Relaxed structures: Ba2Pt3

Films of Ba2Pt3 with (110) faces were cut to different thicknesses. Each has the bulk's composition, and bare surfaces. The in-plane lattice was held at the bulk's, and all atoms relaxed.

Ba2Pt3 (Cmce), relaxed in PBEsol:
{"group": "Cmce", "cell": {"a": 5.479, "b": 10.487, "c": 8.47}, "sites": [["Ba", "8f", 0, 0.1556, 0.5914], ["Pt", "4a", 0, 0, 0], ["Pt", "8e", 0.25, 0.0881, 0.25]]}

Ba2Pt3 (Cmce), relaxed in r2SCAN+D3(BJ):
{"group": "Cmce", "cell": {"a": 5.533, "b": 10.513, "c": 8.507}, "sites": [["Ba", "8f", 0, 0.156, 0.5915], ["Pt", "4a", 0, 0, 0], ["Pt", "8e", 0.25, 0.0884, 0.25]]}

The (110) surface of Ba2Pt3 (Cmce), 4.9 Å film, relaxed in r2SCAN:
10
Lattice="8.5524 0 0 0 5.9908 0 0 0 17.0017" pbc="T T F"
Ba 8.126 2.653 6.417
Pt 6.717 5.932 6.754
Pt 4.372 1.145 7.339
Ba 4.331 4.177 7.727
Pt 2.112 1.965 8.205
Pt 6.388 1.889 8.796
Ba 0.055 5.667 9.274
Pt 0.095 2.708 9.662
Pt 2.441 3.912 10.247
Ba 3.85 1.201 10.584

The (110) surface of Ba2Pt3 (Cmce), 4.9 Å film, relaxed in PBEsol:
10
Lattice="8.4699 0 0 0 5.9161 0 0 0 17.0017" pbc="T T F"
Ba 8.057 2.642 6.458
Pt 6.656 5.863 6.792
Pt 4.306 1.11 7.339
Ba 4.312 4.108 7.746
Pt 2.078 1.954 8.217
Pt 6.313 1.851 8.785
Ba 0.077 5.614 9.255
Pt 0.071 2.695 9.663
Pt 2.421 3.859 10.209
Ba 3.822 1.164 10.543

The (110) surface of Ba2Pt3 (Cmce), 4.9 Å film, relaxed in r2SCAN+D3(BJ):
10
Lattice="8.5088 0 0 0 5.9406 0 0 0 17.0017" pbc="T T F"
Ba 8.088 2.634 6.41
Pt 6.696 5.869 6.737
Pt 4.355 1.15 7.31
Ba 4.291 4.159 7.726
Pt 2.097 1.944 8.203
Pt 6.351 1.878 8.799
Ba 0.037 5.603 9.275
Pt 0.101 2.671 9.691
Pt 2.441 3.893 10.264
Ba 3.833 1.187 10.591

The (110) surface of Ba2Pt3 (Cmce), 7.3 Å film, relaxed in r2SCAN:
15
Lattice="8.5524 0 0 0 5.9908 0 0 0 19.4295" pbc="T T F"
Ba 7.838 2.544 6.392
Pt 6.725 5.737 6.759
Pt 4.309 1.023 7.454
Ba 1.048 5.562 8.046
Pt 2.215 2.349 8.272
Ba 4.862 4.062 8.565
Pt 6.447 1.252 8.957
Pt 0 2.569 9.715
Pt 2.105 3.886 10.473
Ba 3.69 1.076 10.864
Pt 6.338 2.789 11.157
Ba 7.504 5.567 11.383
Pt 4.244 4.115 11.975
Pt 1.828 5.392 12.671
Ba 0.715 2.594 13.038

The (110) surface of Ba2Pt3 (Cmce), 7.3 Å film, relaxed in PBEsol:
15
Lattice="8.4699 0 0 0 5.9161 0 0 0 19.4295" pbc="T T F"
Ba 7.764 2.526 6.465
Pt 6.653 5.664 6.795
Pt 4.274 1.001 7.466
Ba 1.036 5.499 8.065
Pt 2.195 2.324 8.268
Ba 4.815 4.007 8.596
Pt 6.378 1.219 8.982
Pt 0 2.537 9.715
Pt 2.092 3.854 10.447
Ba 3.654 1.066 10.834
Pt 6.275 2.75 11.161
Ba 7.434 5.491 11.365
Pt 4.196 4.073 11.963
Pt 1.817 5.326 12.634
Ba 0.706 2.547 12.965

The (110) surface of Ba2Pt3 (Cmce), 7.3 Å film, relaxed in r2SCAN+D3(BJ):
15
Lattice="8.5088 0 0 0 5.9406 0 0 0 19.4295" pbc="T T F"
Ba 7.791 2.527 6.373
Pt 6.687 5.676 6.739
Pt 4.284 1.015 7.433
Ba 1.043 5.513 8.034
Pt 2.202 2.346 8.263
Ba 4.849 4.029 8.579
Pt 6.412 1.228 8.951
Pt 0 2.547 9.715
Pt 2.096 3.867 10.479
Ba 3.66 1.066 10.85
Pt 6.307 2.749 11.167
Ba 7.466 5.523 11.395
Pt 4.225 4.08 11.997
Pt 1.822 5.36 12.691
Ba 0.718 2.568 13.057

The (110) surface of Ba2Pt3 (Cmce), 9.7 Å film, relaxed in r2SCAN:
20
Lattice="8.5524 0 0 0 5.9908 0 0 0 21.8581" pbc="T T F"
Ba 7.614 2.465 6.463
Pt 6.692 5.623 6.888
Pt 4.234 0.964 7.438
Ba 1.203 5.423 7.746
Pt 2.152 2.353 8.227
Ba 4.806 4.01 8.726
Pt 6.291 1.215 9.038
Pt 8.507 2.449 9.687
Pt 2.044 3.85 10.541
Ba 3.494 1.051 10.766
Ba 7.771 5.372 11.092
Pt 6.32 2.572 11.317
Pt 4.231 3.974 12.17
Pt 2.015 5.208 12.819
Ba 0.53 2.412 13.131
Pt 6.428 4.07 13.631
Ba 5.479 1 14.111
Pt 8.51 5.458 14.419
Pt 2.416 0.799 14.97
Ba 3.338 3.958 15.395

The (110) surface of Ba2Pt3 (Cmce), 9.7 Å film, relaxed in PBEsol:
20
Lattice="8.4699 0 0 0 5.9161 0 0 0 21.8581" pbc="T T F"
Ba 7.561 2.457 6.547
Pt 6.607 5.561 6.919
Pt 4.195 0.943 7.469
Ba 1.174 5.378 7.809
Pt 2.133 2.341 8.237
Ba 4.762 3.956 8.76
Pt 6.235 1.179 9.066
Pt 8.427 2.421 9.709
Pt 2.03 3.814 10.534
Ba 3.459 1.041 10.746
Ba 7.694 5.301 11.112
Pt 6.265 2.528 11.323
Pt 4.192 3.921 12.149
Pt 2.001 5.163 12.792
Ba 0.528 2.386 13.097
Pt 6.368 4.002 13.621
Ba 5.409 0.965 14.048
Pt 8.43 5.4 14.389
Pt 2.372 0.781 14.939
Ba 3.327 3.886 15.311

The (110) surface of Ba2Pt3 (Cmce), 9.7 Å film, relaxed in r2SCAN+D3(BJ):
20
Lattice="8.5088 0 0 0 5.9406 0 0 0 21.8581" pbc="T T F"
Ba 7.571 2.45 6.446
Pt 6.653 5.563 6.867
Pt 4.214 0.956 7.419
Ba 1.188 5.384 7.754
Pt 2.145 2.346 8.22
Ba 4.791 3.979 8.739
Pt 6.261 1.187 9.032
Pt 8.466 2.426 9.685
Pt 2.036 3.833 10.542
Ba 3.474 1.041 10.754
Ba 7.729 5.328 11.104
Pt 6.291 2.536 11.316
Pt 4.211 3.942 12.173
Pt 2.006 5.182 12.826
Ba 0.537 2.39 13.119
Pt 6.399 4.023 13.638
Ba 5.442 0.985 14.104
Pt 8.468 5.412 14.439
Pt 2.399 0.806 14.991
Ba 3.317 3.919 15.412
